Relaxed structures: Na2MgCl4

In Na2MgCl4, every Mg atom was replaced by Ca, Zn or Cd. Each began in the structure of Na2MgCl4, and the atoms and the lattice relaxed within its symmetry.

Na2MgCl4 (Cmmm), relaxed in WC (GPAW):
{"group": "Cmmm", "cell": {"a": 8.102, "b": 11.139, "c": 3.762}, "sites": [["Cl", "4g", 0.2103, 0.5, 0], ["Cl", "4j", 0, 0.276, 0.5], ["Mg", "2c", 0, 0.5, 0.5], ["Na", "4e", 0.25, 0.25, 0]]}

Na2MgCl4 (Cmmm), relaxed in BEEF-vdW (VASP):
{"group": "Cmmm", "cell": {"a": 8.052, "b": 11.187, "c": 3.845}, "sites": [["Cl", "4g", 0.2145, 0.5, 0], ["Cl", "4j", 0, 0.2742, 0.5], ["Mg", "2c", 0, 0.5, 0.5], ["Na", "4e", 0.25, 0.25, 0]]}

Na2MgCl4 (Cmmm), relaxed in r2SCAN+D4 (our DFT code):
{"group": "Cmmm", "cell": {"a": 7.97, "b": 11.04, "c": 3.767}, "sites": [["Cl", "4g", 0.2147, 0.5, 0], ["Cl", "4j", 0, 0.2734, 0.5], ["Mg", "2c", 0, 0.5, 0.5], ["Na", "4e", 0.25, 0.25, 0]]}

Na2MgCl4 (Cmmm), relaxed in LAK (VASP):
{"group": "Cmmm", "cell": {"a": 7.903, "b": 10.976, "c": 3.763}, "sites": [["Cl", "4g", 0.2165, 0.5, 0], ["Cl", "4j", 0, 0.2722, 0.5], ["Mg", "2c", 0, 0.5, 0.5], ["Na", "4e", 0.25, 0.25, 0]]}

Na2MgCl4 (Cmmm), relaxed in LDA (SIESTA):
{"group": "Cmmm", "cell": {"a": 7.769, "b": 10.788, "c": 3.697}, "sites": [["Cl", "4g", 0.22, 0.5, 0], ["Cl", "4j", 0, 0.2699, 0.5], ["Mg", "2c", 0, 0.5, 0.5], ["Na", "4e", 0.25, 0.25, 0]]}

Na2CaCl4 (Cmmm), relaxed in PBEsol (our DFT code):
{"group": "Cmmm", "cell": {"a": 7.939, "b": 11.394, "c": 4.008}, "sites": [["Ca", "2c", 0, 0.5, 0.5], ["Cl", "4g", 0.2298, 0.5, 0], ["Cl", "4j", 0, 0.2633, 0.5], ["Na", "4e", 0.25, 0.25, 0]]}

Na2CaCl4 (Cmmm), relaxed in WC (GPAW):
{"group": "Cmmm", "cell": {"a": 7.976, "b": 11.435, "c": 4.015}, "sites": [["Ca", "2c", 0, 0.5, 0.5], ["Cl", "4g", 0.2287, 0.5, 0], ["Cl", "4j", 0, 0.264, 0.5], ["Na", "4e", 0.25, 0.25, 0]]}

Na2CaCl4 (Cmmm), relaxed in BEEF-vdW (VASP):
{"group": "Cmmm", "cell": {"a": 7.981, "b": 11.527, "c": 4.096}, "sites": [["Ca", "2c", 0, 0.5, 0.5], ["Cl", "4g", 0.2336, 0.5, 0], ["Cl", "4j", 0, 0.2615, 0.5], ["Na", "4e", 0.25, 0.25, 0]]}

Na2CaCl4 (Cmmm), relaxed in LAK (VASP):
{"group": "Cmmm", "cell": {"a": 7.723, "b": 11.262, "c": 4.018}, "sites": [["Ca", "2c", 0, 0.5, 0.5], ["Cl", "4g", 0.2405, 0.5, 0], ["Cl", "4j", 0, 0.2582, 0.5], ["Na", "4e", 0.25, 0.25, 0]]}

Na2CaCl4 (Cmmm), relaxed in LDA (SIESTA):
{"group": "Cmmm", "cell": {"a": 7.566, "b": 10.972, "c": 3.926}, "sites": [["Ca", "2c", 0, 0.5, 0.5], ["Cl", "4g", 0.2415, 0.5, 0], ["Cl", "4j", 0, 0.2567, 0.5], ["Na", "4e", 0.25, 0.25, 0]]}

Na2ZnCl4 (Cmmm), relaxed in r2SCAN (our DFT code):
{"group": "Cmmm", "cell": {"a": 8.059, "b": 10.999, "c": 3.734}, "sites": [["Cl", "4g", 0.2099, 0.5, 0], ["Cl", "4j", 0, 0.277, 0.5], ["Na", "4e", 0.25, 0.25, 0], ["Zn", "2c", 0, 0.5, 0.5]]}

Na2ZnCl4 (Cmmm), relaxed in PBEsol (our DFT code):
{"group": "Cmmm", "cell": {"a": 8.106, "b": 10.998, "c": 3.708}, "sites": [["Cl", "4g", 0.2068, 0.5, 0], ["Cl", "4j", 0, 0.2785, 0.5], ["Na", "4e", 0.25, 0.25, 0], ["Zn", "2c", 0, 0.5, 0.5]]}

Na2ZnCl4 (Cmmm), relaxed in WC (GPAW):
{"group": "Cmmm", "cell": {"a": 8.141, "b": 11.032, "c": 3.708}, "sites": [["Cl", "4g", 0.2058, 0.5, 0], ["Cl", "4j", 0, 0.2791, 0.5], ["Na", "4e", 0.25, 0.25, 0], ["Zn", "2c", 0, 0.5, 0.5]]}

Na2ZnCl4 (Cmmm), relaxed in BEEF-vdW (VASP):
{"group": "Cmmm", "cell": {"a": 8.067, "b": 11.077, "c": 3.834}, "sites": [["Cl", "4g", 0.2148, 0.5, 0], ["Cl", "4j", 0, 0.276, 0.5], ["Na", "4e", 0.25, 0.25, 0], ["Zn", "2c", 0, 0.5, 0.5]]}

Na2ZnCl4 (Cmmm), relaxed in LAK (VASP):
{"group": "Cmmm", "cell": {"a": 7.894, "b": 10.896, "c": 3.758}, "sites": [["Cl", "4g", 0.2164, 0.5, 0], ["Cl", "4j", 0, 0.2734, 0.5], ["Na", "4e", 0.25, 0.25, 0], ["Zn", "2c", 0, 0.5, 0.5]]}

Na2ZnCl4 (Cmmm), relaxed in LDA (SIESTA):
{"group": "Cmmm", "cell": {"a": 7.843, "b": 10.713, "c": 3.618}, "sites": [["Cl", "4g", 0.2125, 0.5, 0], ["Cl", "4j", 0, 0.2739, 0.5], ["Na", "4e", 0.25, 0.25, 0], ["Zn", "2c", 0, 0.5, 0.5]]}

Na2CdCl4 (Cmmm), relaxed in r2SCAN (our DFT code):
{"group": "Cmmm", "cell": {"a": 7.972, "b": 11.236, "c": 3.908}, "sites": [["Cd", "2c", 0, 0.5, 0.5], ["Cl", "4g", 0.2266, 0.5, 0], ["Cl", "4j", 0, 0.2658, 0.5], ["Na", "4e", 0.25, 0.25, 0]]}

Na2CdCl4 (Cmmm), relaxed in WC (GPAW):
{"group": "Cmmm", "cell": {"a": 8.046, "b": 11.259, "c": 3.884}, "sites": [["Cd", "2c", 0, 0.5, 0.5], ["Cl", "4g", 0.2221, 0.5, 0], ["Cl", "4j", 0, 0.2681, 0.5], ["Na", "4e", 0.25, 0.25, 0]]}

Na2CdCl4 (Cmmm), relaxed in BEEF-vdW (VASP):
{"group": "Cmmm", "cell": {"a": 8.01, "b": 11.341, "c": 3.989}, "sites": [["Cd", "2c", 0, 0.5, 0.5], ["Cl", "4g", 0.2302, 0.5, 0], ["Cl", "4j", 0, 0.2641, 0.5], ["Na", "4e", 0.25, 0.25, 0]]}

Na2CdCl4 (Cmmm), relaxed in LAK (VASP):
{"group": "Cmmm", "cell": {"a": 7.773, "b": 11.128, "c": 3.928}, "sites": [["Cd", "2c", 0, 0.5, 0.5], ["Cl", "4g", 0.236, 0.5, 0], ["Cl", "4j", 0, 0.2609, 0.5], ["Na", "4e", 0.25, 0.25, 0]]}

Na2CdCl4 (Cmmm), relaxed in LDA (SIESTA):
{"group": "Cmmm", "cell": {"a": 7.639, "b": 10.806, "c": 3.8}, "sites": [["Cd", "2c", 0, 0.5, 0.5], ["Cl", "4g", 0.2348, 0.5, 0], ["Cl", "4j", 0, 0.2599, 0.5], ["Na", "4e", 0.25, 0.25, 0]]}

Na2CdCl4 (Cmmm), held on the lattice of Na2MgCl4, relaxed in r2SCAN (our DFT code):
{"group": "Cmmm", "cell": {"a": 8.028, "b": 11.098, "c": 3.778}, "sites": [["Cd", "2c", 0, 0.5, 0.5], ["Cl", "4g", 0.2296, 0.5, 0], ["Cl", "4j", 0, 0.2626, 0.5], ["Na", "4e", 0.25, 0.25, 0]]}

Na2CdCl4 (Cmmm), held on the lattice of Na2MgCl4, relaxed in PBEsol (our DFT code):
{"group": "Cmmm", "cell": {"a": 8.068, "b": 11.105, "c": 3.76}, "sites": [["Cd", "2c", 0, 0.5, 0.5], ["Cl", "4g", 0.2263, 0.5, 0], ["Cl", "4j", 0, 0.2644, 0.5], ["Na", "4e", 0.25, 0.25, 0]]}

Na2CdCl4 (Cmmm), held on the lattice of Na2MgCl4, relaxed in WC (GPAW):
{"group": "Cmmm", "cell": {"a": 8.102, "b": 11.139, "c": 3.762}, "sites": [["Cd", "2c", 0, 0.5, 0.5], ["Cl", "4g", 0.2251, 0.5, 0], ["Cl", "4j", 0, 0.2652, 0.5], ["Na", "4e", 0.25, 0.25, 0]]}

Na2CdCl4 (Cmmm), held on the lattice of Na2MgCl4, relaxed in BEEF-vdW (VASP):
{"group": "Cmmm", "cell": {"a": 8.052, "b": 11.187, "c": 3.845}, "sites": [["Cd", "2c", 0, 0.5, 0.5], ["Cl", "4g", 0.2334, 0.5, 0], ["Cl", "4j", 0, 0.2609, 0.5], ["Na", "4e", 0.25, 0.25, 0]]}

Na2CdCl4 (Cmmm), held on the lattice of Na2MgCl4, relaxed in LAK (VASP):
{"group": "Cmmm", "cell": {"a": 7.903, "b": 10.976, "c": 3.763}, "sites": [["Cd", "2c", 0, 0.5, 0.5], ["Cl", "4g", 0.2383, 0.5, 0], ["Cl", "4j", 0, 0.2572, 0.5], ["Na", "4e", 0.25, 0.25, 0]]}

Na2CdCl4 (Cmmm), held on the lattice of Na2MgCl4, relaxed in LDA (SIESTA):
{"group": "Cmmm", "cell": {"a": 7.77, "b": 10.788, "c": 3.697}, "sites": [["Cd", "2c", 0, 0.5, 0.5], ["Cl", "4g", 0.2356, 0.5, 0], ["Cl", "4j", 0, 0.259, 0.5], ["Na", "4e", 0.25, 0.25, 0]]}
